Relaxed structures: SiC

In SiC, every Si atom was replaced by Nb, Sn or Ta. Each began in the structure of SiC, and the atoms and the lattice relaxed within its symmetry.

NbC (P3m1), unstable to distortion according to a learned potential, relaxed in PBEsol (Quantum ESPRESSO):
{"group": "P3m1", "cell": {"a": 3.222, "c": 9.12}, "sites": [["C", "1a", 0, 0, 0.1434], ["C", "1a", 0, 0, 0.3003], ["C", "1c", "2/3", "1/3", 0.6329], ["Nb", "1b", "1/3", "2/3", 0.0261], ["Nb", "1b", "1/3", "2/3", 0.7334], ["Nb", "1c", "2/3", "1/3", 0.414]]}

SnC (P3m1), relaxed in PBEsol (Quantum ESPRESSO):
{"group": "P3m1", "cell": {"a": 3.54, "c": 9.01}, "sites": [["C", "1a", 0, 0, 0.1365], ["C", "1a", 0, 0, 0.308], ["C", "1c", "2/3", "1/3", 0.64], ["Sn", "1b", "1/3", "2/3", 0.0412], ["Sn", "1b", "1/3", "2/3", 0.7253], ["Sn", "1c", "2/3", "1/3", 0.399]]}

TaC (P3m1), unstable to distortion according to a learned potential, relaxed in PBEsol (Quantum ESPRESSO):
{"group": "P3m1", "cell": {"a": 3.246, "c": 9.075}, "sites": [["C", "1a", 0, 0, 0.1416], ["C", "1a", 0, 0, 0.3043], ["C", "1c", "2/3", "1/3", 0.6328], ["Ta", "1b", "1/3", "2/3", 0.0305], ["Ta", "1b", "1/3", "2/3", 0.7298], ["Ta", "1c", "2/3", "1/3", 0.411]]}
